Relaxed structures: Zr3N2

In Zr3N2, one Zr atom in 21 (site 1 of 2) was replaced by Ti or Hf. All runs used one cell of 35 atoms, in which the atoms and the lattice relaxed.

Zr3N2 (C2/m), relaxed in r2SCAN:
{"group": "C2/m", "cell": {"a": 5.571, "b": 9.924, "c": 3.277, "beta": 126.0}, "sites": [["N", "4h", 0, 0.1629, 0.5], ["Zr", "2a", 0, 0, 0], ["Zr", "4g", 0, 0.3196, 0]]}

Zr3N2 (C2/m), relaxed in PBEsol:
{"group": "C2/m", "cell": {"a": 5.541, "b": 9.806, "c": 3.247, "beta": 125.85}, "sites": [["N", "4h", 0, 0.1633, 0.5], ["Zr", "2a", 0, 0, 0], ["Zr", "4g", 0, 0.3195, 0]]}

Zr3N2 (started in C2/m), relaxed in r2SCAN+SOC:
{"group": "Immm", "cell": {"a": 3.278, "b": 4.506, "c": 9.921}, "sites": [["N", "4j", 0, 0.5, 0.3371], ["Zr", "2a", 0, 0, 0], ["Zr", "4i", 0, 0, 0.3196]]}

Zr3N2 (C2/m), relaxed in HSE06:
{"group": "C2/m", "cell": {"a": 5.538, "b": 9.892, "c": 3.262, "beta": 126.05}, "sites": [["N", "4h", 0, 0.1623, 0.5], ["Zr", "2a", 0, 0, 0], ["Zr", "4g", 0, 0.3189, 0]]}

Zr3N2 (C2/m), relaxed in HSE12:
{"group": "C2/m", "cell": {"a": 5.527, "b": 9.899, "c": 3.259, "beta": 126.11}, "sites": [["N", "4h", 0, 0.162, 0.5], ["Zr", "2a", 0, 0, 0], ["Zr", "4g", 0, 0.319, 0]]}

Ti substituting for Zr (site 1 of 2) in Zr3N2 (C2/m), 1 in 21, relaxed in r2SCAN:
{"group": "C2/m", "cell": {"a": 13.93, "b": 9.85, "c": 7.932, "beta": 111.16}, "sites": [["N", "4h", 0, 0.3355, 0.5], ["N", "8j", 0.0693, 0.1575, 0.2079], ["N", "8j", 0.142, 0.3354, 0.9286], ["N", "8j", 0.2149, 0.1632, 0.6435], ["Ti", "2a", 0, 0, 0], ["Zr", "4g", 0, 0.3155, 0], ["Zr", "4i", 0.0705, 0.5, 0.7144], ["Zr", "4i", 0.1433, 0, 0.4258], ["Zr", "4i", 0.2117, 0.5, 0.1441], ["Zr", "8j", 0.0719, 0.1773, 0.715], ["Zr", "8j", 0.1423, 0.318, 0.4277], ["Zr", "8j", 0.2143, 0.1779, 0.142]]}

Ti substituting for Zr (site 1 of 2) in Zr3N2 (C2/m), 1 in 21, relaxed in PBEsol:
{"group": "C2/m", "cell": {"a": 13.881, "b": 9.731, "c": 7.873, "beta": 111.34}, "sites": [["N", "4h", 0, 0.3348, 0.5], ["N", "8j", 0.0694, 0.158, 0.2081], ["N", "8j", 0.1422, 0.3351, 0.9286], ["N", "8j", 0.215, 0.1638, 0.6435], ["Ti", "2a", 0, 0, 0], ["Zr", "4g", 0, 0.3156, 0], ["Zr", "4i", 0.0706, 0.5, 0.7142], ["Zr", "4i", 0.1434, 0, 0.4262], ["Zr", "4i", 0.2118, 0.5, 0.1438], ["Zr", "8j", 0.0719, 0.1773, 0.715], ["Zr", "8j", 0.1421, 0.3179, 0.4275], ["Zr", "8j", 0.2143, 0.1779, 0.142]]}

Ti substituting for Zr (site 1 of 2) in Zr3N2 (C2/m), 1 in 21, relaxed in r2SCAN+SOC:
{"group": "C2/m", "cell": {"a": 13.928, "b": 9.844, "c": 7.934, "beta": 111.12}, "sites": [["N", "4h", 0, 0.3354, 0.5], ["N", "8j", 0.0694, 0.1577, 0.2081], ["N", "8j", 0.1421, 0.3353, 0.9286], ["N", "8j", 0.2149, 0.1633, 0.6435], ["Ti", "2a", 0, 0, 0], ["Zr", "4g", 0, 0.3155, 0], ["Zr", "4i", 0.0704, 0.5, 0.7144], ["Zr", "4i", 0.1433, 0, 0.4259], ["Zr", "4i", 0.2117, 0.5, 0.144], ["Zr", "8j", 0.0719, 0.1774, 0.7149], ["Zr", "8j", 0.1423, 0.318, 0.4277], ["Zr", "8j", 0.2144, 0.1779, 0.1421]]}

Ti substituting for Zr (site 1 of 2) in Zr3N2 (C2/m), 1 in 21, relaxed in HSE06:
{"group": "C2/m", "cell": {"a": 13.833, "b": 9.819, "c": 7.89, "beta": 111.07}, "sites": [["N", "4h", 0, 0.3362, 0.5], ["N", "8j", 0.0694, 0.1571, 0.208], ["N", "8j", 0.1422, 0.3362, 0.9285], ["N", "8j", 0.2147, 0.1626, 0.6435], ["Ti", "2a", 0, 0, 0], ["Zr", "4g", 0, 0.3154, 0], ["Zr", "4i", 0.0706, 0.5, 0.7142], ["Zr", "4i", 0.1432, 0, 0.4261], ["Zr", "4i", 0.2121, 0.5, 0.1438], ["Zr", "8j", 0.0718, 0.1782, 0.7151], ["Zr", "8j", 0.1424, 0.3174, 0.4276], ["Zr", "8j", 0.2142, 0.1787, 0.142]]}

Hf substituting for Zr (site 1 of 2) in Zr3N2 (C2/m), 1 in 21, relaxed in r2SCAN:
{"group": "C2/m", "cell": {"a": 13.912, "b": 9.91, "c": 7.948, "beta": 110.96}, "sites": [["Hf", "2a", 0, 0, 0], ["N", "4h", 0, 0.3368, 0.5], ["N", "8j", 0.0706, 0.1603, 0.2118], ["N", "8j", 0.1427, 0.3368, 0.9283], ["N", "8j", 0.2144, 0.1629, 0.6431], ["Zr", "4g", 0, 0.3193, 0], ["Zr", "4i", 0.0711, 0.5, 0.7142], ["Zr", "4i", 0.1434, 0, 0.4285], ["Zr", "4i", 0.2134, 0.5, 0.1431], ["Zr", "8j", 0.0716, 0.1798, 0.7143], ["Zr", "8j", 0.1426, 0.319, 0.4278], ["Zr", "8j", 0.2144, 0.18, 0.1428]]}

Hf substituting for Zr (site 1 of 2) in Zr3N2 (C2/m), 1 in 21, relaxed in PBEsol:
{"group": "C2/m", "cell": {"a": 13.863, "b": 9.796, "c": 7.889, "beta": 111.15}, "sites": [["Hf", "2a", 0, 0, 0], ["N", "4h", 0, 0.3364, 0.5], ["N", "8j", 0.0708, 0.1612, 0.2123], ["N", "8j", 0.1428, 0.3365, 0.9284], ["N", "8j", 0.2144, 0.1633, 0.6431], ["Zr", "4g", 0, 0.3194, 0], ["Zr", "4i", 0.0713, 0.5, 0.7142], ["Zr", "4i", 0.1433, 0, 0.4286], ["Zr", "4i", 0.2137, 0.5, 0.143], ["Zr", "8j", 0.0716, 0.1799, 0.7144], ["Zr", "8j", 0.1426, 0.319, 0.4279], ["Zr", "8j", 0.2143, 0.1801, 0.1428]]}

Hf substituting for Zr (site 1 of 2) in Zr3N2 (C2/m), 1 in 21, relaxed in r2SCAN+SOC:
{"group": "C2/m", "cell": {"a": 13.913, "b": 9.907, "c": 7.948, "beta": 110.94}, "sites": [["Hf", "2a", 0, 0, 0], ["N", "4h", 0, 0.3368, 0.5], ["N", "8j", 0.0706, 0.1603, 0.2118], ["N", "8j", 0.1428, 0.3368, 0.9284], ["N", "8j", 0.2144, 0.1629, 0.6431], ["Zr", "4g", 0, 0.3193, 0], ["Zr", "4i", 0.0711, 0.5, 0.7142], ["Zr", "4i", 0.1434, 0, 0.4285], ["Zr", "4i", 0.2134, 0.5, 0.1431], ["Zr", "8j", 0.0716, 0.1798, 0.7143], ["Zr", "8j", 0.1426, 0.3189, 0.4278], ["Zr", "8j", 0.2144, 0.18, 0.1428]]}

Hf substituting for Zr (site 1 of 2) in Zr3N2 (C2/m), 1 in 21, relaxed in HSE06:
{"group": "C2/m", "cell": {"a": 13.821, "b": 9.884, "c": 7.91, "beta": 110.86}, "sites": [["Hf", "2a", 0, 0, 0], ["N", "4h", 0, 0.3375, 0.5], ["N", "8j", 0.0708, 0.1603, 0.2124], ["N", "8j", 0.1428, 0.3375, 0.9284], ["N", "8j", 0.2143, 0.1623, 0.643], ["Zr", "4g", 0, 0.3188, 0], ["Zr", "4i", 0.0712, 0.5, 0.7142], ["Zr", "4i", 0.1432, 0, 0.4287], ["Zr", "4i", 0.2138, 0.5, 0.143], ["Zr", "8j", 0.0716, 0.1808, 0.7143], ["Zr", "8j", 0.1427, 0.3185, 0.428], ["Zr", "8j", 0.2144, 0.1809, 0.1428]]}

Hf substituting for Zr (site 1 of 2) in Zr3N2 (C2/m), 1 in 21, relaxed in HSE12:
{"group": "C2/m", "cell": {"a": 13.785, "b": 9.892, "c": 7.9, "beta": 110.77}, "sites": [["Hf", "2a", 0, 0, 0], ["N", "4h", 0, 0.3379, 0.5], ["N", "8j", 0.0708, 0.16, 0.2124], ["N", "8j", 0.1428, 0.3379, 0.9284], ["N", "8j", 0.2143, 0.162, 0.643], ["Zr", "4g", 0, 0.3189, 0], ["Zr", "4i", 0.0713, 0.5, 0.7142], ["Zr", "4i", 0.1432, 0, 0.4286], ["Zr", "4i", 0.2138, 0.5, 0.1429], ["Zr", "8j", 0.0716, 0.1808, 0.7142], ["Zr", "8j", 0.1427, 0.3186, 0.428], ["Zr", "8j", 0.2145, 0.1808, 0.1428]]}
